Relaxed structures: SiGe7

Hydrostatic pressure was applied to SiGe7. The atoms and the lattice relaxed at each pressure.

SiGe7 (P-4m2), relaxed in HSE06 (our DFT code):
{"group": "P-4m2", "cell": {"a": 4.0, "c": 11.274}, "sites": [["Ge", "1c", 0.5, 0.5, 0.5], ["Ge", "2e", 0, 0, 0.2476], ["Ge", "2g", 0, 0.5, 0.3737], ["Ge", "2g", 0, 0.5, 0.8791], ["Si", "1b", 0.5, 0.5, 0]]}

SiGe7 (P-4m2), relaxed in LDA (our DFT code):
{"group": "P-4m2", "cell": {"a": 3.959, "c": 11.132}, "sites": [["Ge", "1c", 0.5, 0.5, 0.5], ["Ge", "2e", 0, 0, 0.2477], ["Ge", "2g", 0, 0.5, 0.3738], ["Ge", "2g", 0, 0.5, 0.8791], ["Si", "1b", 0.5, 0.5, 0]]}

SiGe7 (P-4m2), at 2 GPa, relaxed in HSE06 (our DFT code):
{"group": "P-4m2", "cell": {"a": 3.967, "c": 11.18}, "sites": [["Ge", "1c", 0.5, 0.5, 0.5], ["Ge", "2e", 0, 0, 0.2476], ["Ge", "2g", 0, 0.5, 0.3737], ["Ge", "2g", 0, 0.5, 0.8791], ["Si", "1b", 0.5, 0.5, 0]]}

SiGe7 (P-4m2), at 2 GPa, relaxed in PBEsol (GPAW):
{"group": "P-4m2", "cell": {"a": 3.97, "c": 11.162}, "sites": [["Ge", "1c", 0.5, 0.5, 0.5], ["Ge", "2e", 0, 0, 0.2476], ["Ge", "2g", 0, 0.5, 0.3738], ["Ge", "2g", 0, 0.5, 0.8792], ["Si", "1b", 0.5, 0.5, 0]]}

SiGe7 (P-4m2), at 2 GPa, relaxed in r2SCAN (our DFT code):
{"group": "P-4m2", "cell": {"a": 3.96, "c": 11.156}, "sites": [["Ge", "1c", 0.5, 0.5, 0.5], ["Ge", "2e", 0, 0, 0.2477], ["Ge", "2g", 0, 0.5, 0.3738], ["Ge", "2g", 0, 0.5, 0.8791], ["Si", "1b", 0.5, 0.5, 0]]}

SiGe7 (P-4m2), at 2 GPa, relaxed in LDA (our DFT code):
{"group": "P-4m2", "cell": {"a": 3.926, "c": 11.039}, "sites": [["Ge", "1c", 0.5, 0.5, 0.5], ["Ge", "2e", 0, 0, 0.2477], ["Ge", "2g", 0, 0.5, 0.3738], ["Ge", "2g", 0, 0.5, 0.8791], ["Si", "1b", 0.5, 0.5, 0]]}

SiGe7 (P-4m2), at 4 GPa, relaxed in HSE06 (our DFT code):
{"group": "P-4m2", "cell": {"a": 3.938, "c": 11.096}, "sites": [["Ge", "1c", 0.5, 0.5, 0.5], ["Ge", "2e", 0, 0, 0.2476], ["Ge", "2g", 0, 0.5, 0.3738], ["Ge", "2g", 0, 0.5, 0.8792], ["Si", "1b", 0.5, 0.5, 0]]}

SiGe7 (P-4m2), at 4 GPa, relaxed in PBEsol (GPAW):
{"group": "P-4m2", "cell": {"a": 3.939, "c": 11.076}, "sites": [["Ge", "1c", 0.5, 0.5, 0.5], ["Ge", "2e", 0, 0, 0.2476], ["Ge", "2g", 0, 0.5, 0.3738], ["Ge", "2g", 0, 0.5, 0.8792], ["Si", "1b", 0.5, 0.5, 0]]}

SiGe7 (P-4m2), at 4 GPa, relaxed in r2SCAN (our DFT code):
{"group": "P-4m2", "cell": {"a": 3.931, "c": 11.072}, "sites": [["Ge", "1c", 0.5, 0.5, 0.5], ["Ge", "2e", 0, 0, 0.2477], ["Ge", "2g", 0, 0.5, 0.3738], ["Ge", "2g", 0, 0.5, 0.8791], ["Si", "1b", 0.5, 0.5, 0]]}

SiGe7 (P-4m2), at 4 GPa, relaxed in LDA (our DFT code):
{"group": "P-4m2", "cell": {"a": 3.898, "c": 10.956}, "sites": [["Ge", "1c", 0.5, 0.5, 0.5], ["Ge", "2e", 0, 0, 0.2477], ["Ge", "2g", 0, 0.5, 0.3738], ["Ge", "2g", 0, 0.5, 0.8791], ["Si", "1b", 0.5, 0.5, 0]]}

SiGe7 (P-4m2), at 8 GPa, relaxed in HSE06 (our DFT code):
{"group": "P-4m2", "cell": {"a": 3.887, "c": 10.951}, "sites": [["Ge", "1c", 0.5, 0.5, 0.5], ["Ge", "2e", 0, 0, 0.2476], ["Ge", "2g", 0, 0.5, 0.3738], ["Ge", "2g", 0, 0.5, 0.8792], ["Si", "1b", 0.5, 0.5, 0]]}

SiGe7 (P-4m2), at 8 GPa, relaxed in PBEsol (GPAW):
{"group": "P-4m2", "cell": {"a": 3.887, "c": 10.924}, "sites": [["Ge", "1c", 0.5, 0.5, 0.5], ["Ge", "2e", 0, 0, 0.2476], ["Ge", "2g", 0, 0.5, 0.3738], ["Ge", "2g", 0, 0.5, 0.8792], ["Si", "1b", 0.5, 0.5, 0]]}

SiGe7 (P-4m2), at 8 GPa, relaxed in r2SCAN (our DFT code):
{"group": "P-4m2", "cell": {"a": 3.88, "c": 10.926}, "sites": [["Ge", "1c", 0.5, 0.5, 0.5], ["Ge", "2e", 0, 0, 0.2477], ["Ge", "2g", 0, 0.5, 0.3738], ["Ge", "2g", 0, 0.5, 0.8791], ["Si", "1b", 0.5, 0.5, 0]]}

SiGe7 (P-4m2), at 8 GPa, relaxed in LDA (our DFT code):
{"group": "P-4m2", "cell": {"a": 3.848, "c": 10.811}, "sites": [["Ge", "1c", 0.5, 0.5, 0.5], ["Ge", "2e", 0, 0, 0.2477], ["Ge", "2g", 0, 0.5, 0.3738], ["Ge", "2g", 0, 0.5, 0.8792], ["Si", "1b", 0.5, 0.5, 0]]}
